Relaxed structures: Mg2Zn2SeS3

In Mg2Zn2SeS3, every Mg atom was replaced by Be, Ca or Cd. Each began in the structure of Mg2Zn2SeS3, and the atoms and the lattice relaxed within its symmetry.

Mg2Zn2SeS3 (C2), relaxed in BEEF-vdW (VASP):
{"group": "C2", "cell": {"a": 12.61, "b": 5.675, "c": 5.667, "beta": 116.43}, "sites": [["Mg", "4c", 0.1289, 0.8657, 0.8697], ["S", "2b", 0, 0.6142, 0.5], ["S", "4c", 0.25, 0.1264, 0.7375], ["Se", "2a", 0, 0.1364, 0], ["Zn", "4c", 0.1278, 0.3826, 0.3853]]}

Mg2Zn2SeS3 (C2), relaxed in LDA (CP2K):
{"group": "C2", "cell": {"a": 12.298, "b": 5.565, "c": 5.556, "beta": 116.39}, "sites": [["Mg", "4c", 0.1278, 0.8662, 0.8693], ["S", "2b", 0, 0.6049, 0.5], ["S", "4c", 0.2499, 0.6267, 0.2704], ["Se", "2a", 0, 0.1447, 0], ["Zn", "4c", 0.1287, 0.3823, 0.3871]]}

Be2Zn2SeS3 (C2), relaxed in PBEsol (our DFT code):
{"group": "C2", "cell": {"a": 11.417, "b": 5.185, "c": 5.191, "beta": 116.63}, "sites": [["Be", "4c", 0.1289, 0.1331, 0.3884], ["S", "2b", 0, 0.3413, 0.5], ["S", "4c", 0.25, 0.8762, 0.7159], ["Se", "2a", 0, 0.9091, 0], ["Zn", "4c", 0.128, 0.6155, 0.8704]]}

Be2Zn2SeS3 (C2), relaxed in BEEF-vdW (VASP):
{"group": "C2", "cell": {"a": 11.577, "b": 5.276, "c": 5.284, "beta": 116.67}, "sites": [["Be", "4c", 0.1293, 0.1333, 0.3895], ["S", "2b", 0, 0.3381, 0.5], ["S", "4c", 0.2499, 0.8761, 0.7127], ["Se", "2a", 0, 0.912, 0], ["Zn", "4c", 0.1276, 0.6155, 0.8705]]}

Ca2Zn2SeS3 (C2), unstable to distortion according to a learned potential, relaxed in PBEsol (our DFT code):
{"group": "C2", "cell": {"a": 10.263, "b": 6.626, "c": 6.573, "beta": 127.57}, "sites": [["Ca", "4c", 0.1391, 0.1123, 0.3798], ["S", "2a", 0, 0.8292, 0], ["S", "4c", 0.2494, 0.8802, 0.7998], ["Se", "2b", 0, 0.4254, 0.5], ["Zn", "4c", 0.1319, 0.6302, 0.889]]}

Ca2Zn2SeS3 (C2), unstable to distortion according to a learned potential, relaxed in BEEF-vdW (VASP):
{"group": "C2", "cell": {"a": 10.953, "b": 6.624, "c": 6.585, "beta": 125.11}, "sites": [["Ca", "4c", 0.1357, 0.1128, 0.3767], ["S", "2a", 0, 0.8324, 0], ["S", "4c", 0.2498, 0.8792, 0.7973], ["Se", "2b", 0, 0.4222, 0.5], ["Zn", "4c", 0.1307, 0.6307, 0.8888]]}

Cd2Zn2SeS3 (C2), relaxed in PBEsol (our DFT code):
{"group": "C2", "cell": {"a": 12.507, "b": 5.676, "c": 5.681, "beta": 116.6}, "sites": [["Cd", "4c", 0.1275, 0.1164, 0.3713], ["S", "2a", 0, 0.8465, 0], ["S", "4c", 0.2499, 0.3757, 0.2212], ["Se", "2b", 0, 0.4049, 0.5], ["Zn", "4c", 0.129, 0.6322, 0.8881]]}

Cd2Zn2SeS3 (C2), relaxed in BEEF-vdW (VASP):
{"group": "C2", "cell": {"a": 12.799, "b": 5.815, "c": 5.823, "beta": 116.6}, "sites": [["Cd", "4c", 0.1271, 0.1165, 0.3711], ["S", "2a", 0, 0.8455, 0], ["S", "4c", 0.2499, 0.3757, 0.2206], ["Se", "2b", 0, 0.4057, 0.5], ["Zn", "4c", 0.1293, 0.6322, 0.8886]]}

Cd2Zn2SeS3 (C2), relaxed in LDA (CP2K):
{"group": "C2", "cell": {"a": 12.417, "b": 5.638, "c": 5.647, "beta": 116.61}, "sites": [["Cd", "4c", 0.127, 0.1171, 0.3717], ["S", "2a", 0, 0.8446, 0], ["S", "4c", 0.25, 0.3755, 0.2196], ["Se", "2b", 0, 0.4065, 0.5], ["Zn", "4c", 0.1291, 0.6319, 0.8886]]}

Cd2Zn2SeS3 (C2), held on the lattice of Mg2Zn2SeS3, relaxed in r2SCAN (our DFT code):
{"group": "C2", "cell": {"a": 12.44, "b": 5.613, "c": 5.605, "beta": 116.46}, "sites": [["Cd", "4c", 0.1278, 0.8665, 0.871], ["S", "2b", 0, 0.595, 0.5], ["S", "4c", 0.25, 0.1259, 0.7196], ["Se", "2a", 0, 0.1556, 0], ["Zn", "4c", 0.1288, 0.3822, 0.3876]]}

Cd2Zn2SeS3 (C2), held on the lattice of Mg2Zn2SeS3, relaxed in PBEsol (our DFT code):
{"group": "C2", "cell": {"a": 12.369, "b": 5.596, "c": 5.587, "beta": 116.47}, "sites": [["Cd", "4c", 0.1277, 0.8663, 0.8713], ["S", "2b", 0, 0.5962, 0.5], ["S", "4c", 0.2499, 0.1257, 0.7208], ["Se", "2a", 0, 0.1554, 0], ["Zn", "4c", 0.129, 0.3823, 0.3883]]}

Cd2Zn2SeS3 (C2), held on the lattice of Mg2Zn2SeS3, relaxed in BEEF-vdW (VASP):
{"group": "C2", "cell": {"a": 12.611, "b": 5.675, "c": 5.667, "beta": 116.43}, "sites": [["Cd", "4c", 0.1275, 0.8666, 0.8711], ["S", "2b", 0, 0.595, 0.5], ["S", "4c", 0.25, 0.1255, 0.7199], ["Se", "2a", 0, 0.1559, 0], ["Zn", "4c", 0.129, 0.3825, 0.3886]]}
